Relaxed structures: Pd4SiGe3

A uniaxial stress strained Pd4SiGe3 along [100]. Positive strain is tensile. Indices refer to the conventional cell of the ordered crystal (I4mm). On the tetragonal axes of the simpler crystal in which Ge and Si aren't told apart, [100] is of the type <110>. The atoms and the rest of the lattice relaxed, so that the only stress is the imposed one.

Pd4SiGe3 (I4mm), relaxed in PBE+rVV10L (VASP):
{"group": "I4mm", "cell": {"a": 4.911, "c": 10.331}, "sites": [["Ge", "2a", 0, 0, 0.4182], ["Ge", "4b", 0, 0.5, 0.0814], ["Pd", "2a", 0, 0, 0.1643], ["Pd", "2a", 0, 0, 0.6754], ["Pd", "4b", 0, 0.5, 0.332], ["Si", "2a", 0, 0, 0.9154]]}

Pd4SiGe3 (I4mm), relaxed in WC (SIESTA):
{"group": "I4mm", "cell": {"a": 4.867, "c": 10.321}, "sites": [["Ge", "2a", 0, 0, 0.4188], ["Ge", "4b", 0, 0.5, 0.081], ["Pd", "2a", 0, 0, 0.1652], ["Pd", "2a", 0, 0, 0.6756], ["Pd", "4b", 0, 0.5, 0.3315], ["Si", "2a", 0, 0, 0.9156]]}

Pd4SiGe3 (I4mm), -0.8% uniaxial strain along [100], relaxed in PBE (Quantum ESPRESSO):
{"group": "Imm2", "cell": {"a": 4.894, "b": 4.933, "c": 10.39}, "sites": [["Ge", "2a", 0, 0, 0.0816], ["Ge", "2a", 0, 0, 0.5815], ["Ge", "2b", 0, 0.5, 0.4182], ["Pd", "2a", 0, 0, 0.3328], ["Pd", "2a", 0, 0, 0.8325], ["Pd", "2b", 0, 0.5, 0.1636], ["Pd", "2b", 0, 0.5, 0.6749], ["Si", "2b", 0, 0.5, 0.915]]}

Pd4SiGe3 (I4mm), -0.8% uniaxial strain along [100], relaxed in PBE+rVV10L (VASP):
{"group": "Imm2", "cell": {"a": 4.871, "b": 4.91, "c": 10.37}, "sites": [["Ge", "2a", 0, 0, 0.0813], ["Ge", "2a", 0, 0, 0.5812], ["Ge", "2b", 0, 0.5, 0.4184], ["Pd", "2a", 0, 0, 0.3322], ["Pd", "2a", 0, 0, 0.832], ["Pd", "2b", 0, 0.5, 0.1643], ["Pd", "2b", 0, 0.5, 0.6753], ["Si", "2b", 0, 0.5, 0.9153]]}

Pd4SiGe3 (I4mm), -0.8% uniaxial strain along [100], relaxed in WC (SIESTA):
{"group": "Imm2", "cell": {"a": 4.828, "b": 4.866, "c": 10.36}, "sites": [["Ge", "2a", 0, 0, 0.0809], ["Ge", "2a", 0, 0, 0.5808], ["Ge", "2b", 0, 0.5, 0.4188], ["Pd", "2a", 0, 0, 0.3316], ["Pd", "2a", 0, 0, 0.8314], ["Pd", "2b", 0, 0.5, 0.1653], ["Pd", "2b", 0, 0.5, 0.6757], ["Si", "2b", 0, 0.5, 0.9156]]}

Pd4SiGe3 (I4mm), -1.6% uniaxial strain along [100], relaxed in PBE (Quantum ESPRESSO):
{"group": "Imm2", "cell": {"a": 4.854, "b": 4.932, "c": 10.43}, "sites": [["Ge", "2a", 0, 0, 0.0815], ["Ge", "2a", 0, 0, 0.5813], ["Ge", "2b", 0, 0.5, 0.4184], ["Pd", "2a", 0, 0, 0.333], ["Pd", "2a", 0, 0, 0.8324], ["Pd", "2b", 0, 0.5, 0.1636], ["Pd", "2b", 0, 0.5, 0.6748], ["Si", "2b", 0, 0.5, 0.9149]]}

Pd4SiGe3 (I4mm), -1.6% uniaxial strain along [100], relaxed in PBE+rVV10L (VASP):
{"group": "Imm2", "cell": {"a": 4.832, "b": 4.91, "c": 10.41}, "sites": [["Ge", "2a", 0, 0, 0.0812], ["Ge", "2a", 0, 0, 0.581], ["Ge", "2b", 0, 0.5, 0.4185], ["Pd", "2a", 0, 0, 0.3325], ["Pd", "2a", 0, 0, 0.8319], ["Pd", "2b", 0, 0.5, 0.1644], ["Pd", "2b", 0, 0.5, 0.6753], ["Si", "2b", 0, 0.5, 0.9152]]}

Pd4SiGe3 (I4mm), -1.6% uniaxial strain along [100], relaxed in WC (SIESTA):
{"group": "Imm2", "cell": {"a": 4.789, "b": 4.868, "c": 10.397}, "sites": [["Ge", "2a", 0, 0, 0.0808], ["Ge", "2a", 0, 0, 0.5805], ["Ge", "2b", 0, 0.5, 0.4189], ["Pd", "2a", 0, 0, 0.3317], ["Pd", "2a", 0, 0, 0.8313], ["Pd", "2b", 0, 0.5, 0.1654], ["Pd", "2b", 0, 0.5, 0.6757], ["Si", "2b", 0, 0.5, 0.9156]]}

Pd4SiGe3 (I4mm), -2.4% uniaxial strain along [100], relaxed in PBE (Quantum ESPRESSO):
{"group": "Imm2", "cell": {"a": 4.815, "b": 4.933, "c": 10.471}, "sites": [["Ge", "2a", 0, 0, 0.0813], ["Ge", "2a", 0, 0, 0.581], ["Ge", "2b", 0, 0.5, 0.4186], ["Pd", "2a", 0, 0, 0.3333], ["Pd", "2a", 0, 0, 0.8324], ["Pd", "2b", 0, 0.5, 0.1637], ["Pd", "2b", 0, 0.5, 0.6748], ["Si", "2b", 0, 0.5, 0.9149]]}

Pd4SiGe3 (I4mm), -2.4% uniaxial strain along [100], relaxed in PBE+rVV10L (VASP):
{"group": "Imm2", "cell": {"a": 4.793, "b": 4.911, "c": 10.449}, "sites": [["Ge", "2a", 0, 0, 0.081], ["Ge", "2a", 0, 0, 0.5807], ["Ge", "2b", 0, 0.5, 0.4188], ["Pd", "2a", 0, 0, 0.3327], ["Pd", "2a", 0, 0, 0.8318], ["Pd", "2b", 0, 0.5, 0.1645], ["Pd", "2b", 0, 0.5, 0.6752], ["Si", "2b", 0, 0.5, 0.9152]]}

Pd4SiGe3 (I4mm), -2.4% uniaxial strain along [100], relaxed in r2SCAN (VASP):
{"group": "Imm2", "cell": {"a": 4.799, "b": 4.919, "c": 10.283}, "sites": [["Ge", "2a", 0, 0, 0.0816], ["Ge", "2a", 0, 0, 0.5813], ["Ge", "2b", 0, 0.5, 0.4184], ["Pd", "2a", 0, 0, 0.3337], ["Pd", "2a", 0, 0, 0.8329], ["Pd", "2b", 0, 0.5, 0.1629], ["Pd", "2b", 0, 0.5, 0.6738], ["Si", "2b", 0, 0.5, 0.9155]]}

Pd4SiGe3 (I4mm), -2.4% uniaxial strain along [100], relaxed in WC (SIESTA):
{"group": "Imm2", "cell": {"a": 4.75, "b": 4.87, "c": 10.433}, "sites": [["Ge", "2a", 0, 0, 0.0807], ["Ge", "2a", 0, 0, 0.5803], ["Ge", "2b", 0, 0.5, 0.4193], ["Pd", "2a", 0, 0, 0.3319], ["Pd", "2a", 0, 0, 0.8311], ["Pd", "2b", 0, 0.5, 0.1655], ["Pd", "2b", 0, 0.5, 0.6757], ["Si", "2b", 0, 0.5, 0.9156]]}

Pd4SiGe3 (I4mm), -2.4% uniaxial strain along [100], other dimensions held, relaxed in PBE (Quantum ESPRESSO):
{"group": "Imm2", "cell": {"a": 4.815, "b": 4.933, "c": 10.352}, "sites": [["Ge", "2a", 0, 0, 0.081], ["Ge", "2a", 0, 0, 0.5808], ["Ge", "2b", 0, 0.5, 0.4188], ["Pd", "2a", 0, 0, 0.3328], ["Pd", "2a", 0, 0, 0.8319], ["Pd", "2b", 0, 0.5, 0.1641], ["Pd", "2b", 0, 0.5, 0.6749], ["Si", "2b", 0, 0.5, 0.9157]]}

Pd4SiGe3 (I4mm), -2.4% uniaxial strain along [100], other dimensions held, relaxed in PBE+rVV10L (VASP):
{"group": "Imm2", "cell": {"a": 4.793, "b": 4.911, "c": 10.331}, "sites": [["Ge", "2a", 0, 0, 0.0808], ["Ge", "2a", 0, 0, 0.5805], ["Ge", "2b", 0, 0.5, 0.419], ["Pd", "2a", 0, 0, 0.3322], ["Pd", "2a", 0, 0, 0.8314], ["Pd", "2b", 0, 0.5, 0.1648], ["Pd", "2b", 0, 0.5, 0.6754], ["Si", "2b", 0, 0.5, 0.916]]}

Pd4SiGe3 (I4mm), -2.4% uniaxial strain along [100], other dimensions held, relaxed in WC (SIESTA):
{"group": "Imm2", "cell": {"a": 4.75, "b": 4.867, "c": 10.321}, "sites": [["Ge", "2a", 0, 0, 0.0802], ["Ge", "2a", 0, 0, 0.5799], ["Ge", "2b", 0, 0.5, 0.4195], ["Pd", "2a", 0, 0, 0.3316], ["Pd", "2a", 0, 0, 0.8307], ["Pd", "2b", 0, 0.5, 0.1659], ["Pd", "2b", 0, 0.5, 0.6758], ["Si", "2b", 0, 0.5, 0.9164]]}
